Relaxed structures: HfTa2Ge2

Films of HfTa2Ge2 were cut with (100) or (101) faces. Each has the bulk's composition, and bare surfaces. Indices refer to the conventional cell of the ordered crystal (P4/mbm). The in-plane lattice was held at the bulk's, and all atoms relaxed.

The (100) surface of HfTa2Ge2 (P4/mbm), 13.9 Å film, relaxed in r2SCAN:
20
Lattice="6.9531 0 0 0 3.5323 0 0 0 25.7014" pbc="T T F"
Ge 2.566 0 6.612
Ta 4.683 1.766 6.739
Hf 6.943 0 7.536
Ge 4.381 0 8.591
Ta 2.381 1.766 8.843
Ta 5.79 1.766 9.962
Ge 0.89 0 10.146
Hf 3.455 0 11.125
Ge 6.02 0 12.022
Ta 1.132 1.766 12.252
Ta 4.609 1.766 13.45
Ge 2.544 0 13.68
Hf 6.931 0 14.577
Ge 4.367 0 15.556
Ta 2.313 1.766 15.74
Ta 5.857 1.766 16.858
Ge 0.905 0 17.11
Hf 3.467 0 18.165
Ta 1.206 1.766 18.962
Ge 6.042 0 19.089

The (100) surface of HfTa2Ge2 (P4/mbm), 13.9 Å film, relaxed in PBEsol:
20
Lattice="6.9306 0 0 0 3.501 0 0 0 25.7014" pbc="T T F"
Ge 2.57 0 6.624
Ta 4.695 1.75 6.755
Hf 6.926 0 7.567
Ge 4.364 0 8.604
Ta 2.366 1.75 8.855
Ta 5.765 1.75 9.973
Ge 0.884 0 10.156
Hf 3.438 0 11.127
Ge 5.991 0 12.029
Ta 1.119 1.75 12.253
Ta 4.584 1.75 13.448
Ge 2.526 0 13.672
Hf 6.903 0 14.574
Ge 4.349 0 15.545
Ta 2.3 1.75 15.728
Ta 5.831 1.75 16.846
Ge 0.899 0 17.097
Hf 3.461 0 18.134
Ta 1.23 1.75 18.946
Ge 6.035 0 19.077

The (101) surface of HfTa2Ge2 (P4/mbm), 12.5 Å film, relaxed in r2SCAN:
40
Lattice="6.9531 0 0 0 7.7989 0 0 0 24.9767" pbc="T T F"
Ge 2.56 5.229 6.485
Ta 5.697 1.739 6.744
Hf 6.948 6.086 7.097
Ge 4.389 7.048 7.15
Ta 1.008 3.385 7.673
Ge 0.975 0.714 7.825
Ta 4.678 4.311 7.996
Hf 3.505 1.488 8.599
Ta 2.304 6.515 8.99
Ge 6.064 2.303 9.155
Ta 5.801 7.461 9.585
Ge 2.582 3.822 9.691
Hf 0.008 4.635 10.16
Ge 4.385 5.45 10.491
Ta 1.215 1.74 10.673
Ta 4.61 2.844 11.231
Ge 0.93 6.922 11.245
Hf 3.491 7.732 11.683
Ge 6.046 0.751 12.095
Ta 2.334 4.885 12.22
Ta 5.811 5.892 12.757
Ge 2.57 2.227 12.882
Hf 0.015 3.044 13.294
Ta 1.134 0.134 13.746
Ge 4.407 3.855 13.732
Ta 4.692 1.238 14.304
Ge 0.908 5.327 14.486
Hf 3.484 6.142 14.817
Ge 6.059 6.955 15.286
Ta 2.324 3.316 15.392
Ge 2.587 0.675 15.822
Ta 5.781 4.262 15.987
Hf 0.028 1.49 16.378
Ta 1.202 6.466 16.98
Ge 4.451 2.264 17.152
Ta 4.485 7.392 17.304
Ge 0.912 3.729 17.827
Hf 3.471 4.691 17.88
Ta 2.22 1.239 18.233
Ge 6.037 5.548 18.491

The (101) surface of HfTa2Ge2 (P4/mbm), 12.5 Å film, relaxed in PBEsol:
40
Lattice="6.9306 0 0 0 7.7646 0 0 0 24.9767" pbc="T T F"
Ge 2.558 5.176 6.539
Ta 5.674 1.697 6.79
Hf 6.921 6.026 7.14
Ge 4.373 7.002 7.195
Ta 0.997 3.349 7.711
Ge 0.976 0.684 7.841
Ta 4.673 4.274 8.043
Hf 3.487 1.472 8.627
Ta 2.299 6.472 9.022
Ge 6.041 2.271 9.192
Ta 5.787 7.408 9.596
Ge 2.571 3.798 9.711
Hf 0.007 4.601 10.183
Ge 4.371 5.422 10.511
Ta 1.222 1.721 10.679
Ta 4.586 2.831 11.248
Ge 0.931 6.882 11.251
Hf 3.48 7.696 11.689
Ge 6.023 0.751 12.09
Ta 2.329 4.858 12.226
Ta 5.794 5.871 12.751
Ge 2.557 2.214 12.887
Hf 0.015 3.033 13.288
Ta 1.121 0.134 13.729
Ge 4.396 3.848 13.726
Ta 4.687 1.244 14.298
Ge 0.906 5.307 14.466
Hf 3.472 6.129 14.793
Ge 6.036 6.932 15.265
Ta 2.322 3.321 15.381
Ge 2.576 0.693 15.784
Ta 5.765 4.258 15.955
Hf 0.022 1.493 16.35
Ta 1.208 6.455 16.933
Ge 4.441 2.281 17.136
Ta 4.462 7.381 17.266
Ge 0.907 3.727 17.782
Hf 3.455 4.704 17.837
Ta 2.209 1.268 18.187
Ge 6.024 5.554 18.438
